Computed properties of Ru4PtCu3Al8 (Amm2)

This crystal was modelled from Ru4NiCu3Al8 (Amm2; itself made from RuAl by substitution) by replacing Ni by Pt.

r2SCAN: meta-GGA DFT (VASP), gave the structure
PBEsol: plane-wave DFT (VASP), relaxed for itself
PET-OMat-S: machine-learned potential, relaxed for itself
optPBE-vdW: plane-wave DFT (VASP), relaxed for itself

Computing times, on virtual CPUs of a shared Intel Xeon server
Method | k-points | One run
r2SCAN (VASP) | 11×6×6 | not given
r2SCAN (GPAW) | 11×6×6 | 18 min on 8 CPUs
PBEsol (VASP) | 11×6×6 | not given
optPBE-vdW (VASP) | 11×6×6 | not given
PET-OMat-S | n/a | under 1 s on 1 CPU
One run is the wall time to compute the 16-atom cell from scratch, at fixed geometry with those k-points, plus any analysis of its bands, orbitals and charges, which differs between methods.

optPBE-vdW is a nonlocal van der Waals functional whose exchange was fitted to molecular dimers. The density of states is a broadened average over interpolated bands, and can be 20% or more from the value at the Fermi level itself.

Property | Method and value
Formation energy (eV/atom) | r2SCAN gives −0.665, PBEsol gives −0.596, PET-OMat-S gives −0.591, optPBE-vdW gives −0.588
Volume per atom (Å³) | r2SCAN gives 13.26, PBEsol gives 13.20, PET-OMat-S gives 13.58, optPBE-vdW gives 13.71
Bulk modulus (GPa) | PET-OMat-S gives 160
Density of states within 0.4 eV of E_F (states/eV per atom) | r2SCAN gives 0.29, PBEsol gives 0.32, optPBE-vdW gives 0.32

It has no band gap in r2SCAN.

At 0 K, PET-OMat-S finds no imaginary vibration in a supercell of 32 atoms.

The crystal is orthorhombic (Amm2). Its primitive cell in fractional coordinates:
a, b, c = 3.038, 5.918, 12.165 Å; α, β, γ = 104.08°, 90°, 90°
Al 0 0.9945 0.5053
Al 0 0.5108 0.5053
Al 0 0.6305 0.7459
Al 0 0.7535 0.0001
Al 0 0.8666 0.2495
Al 0 0.1155 0.7459
Al 0 0.2465 0.0001
Al 0 0.3829 0.2495
Pt 0.5 0.1862 0.3723
Cu 0.5 0.4359 0.8717
Cu 0.5 0.5618 0.1235
Cu 0.5 0.0628 0.1256
Ru 0.5 0.8131 0.6263
Ru 0.5 0.3139 0.6278
Ru 0.5 0.6851 0.3702
Ru 0.5 0.9405 0.881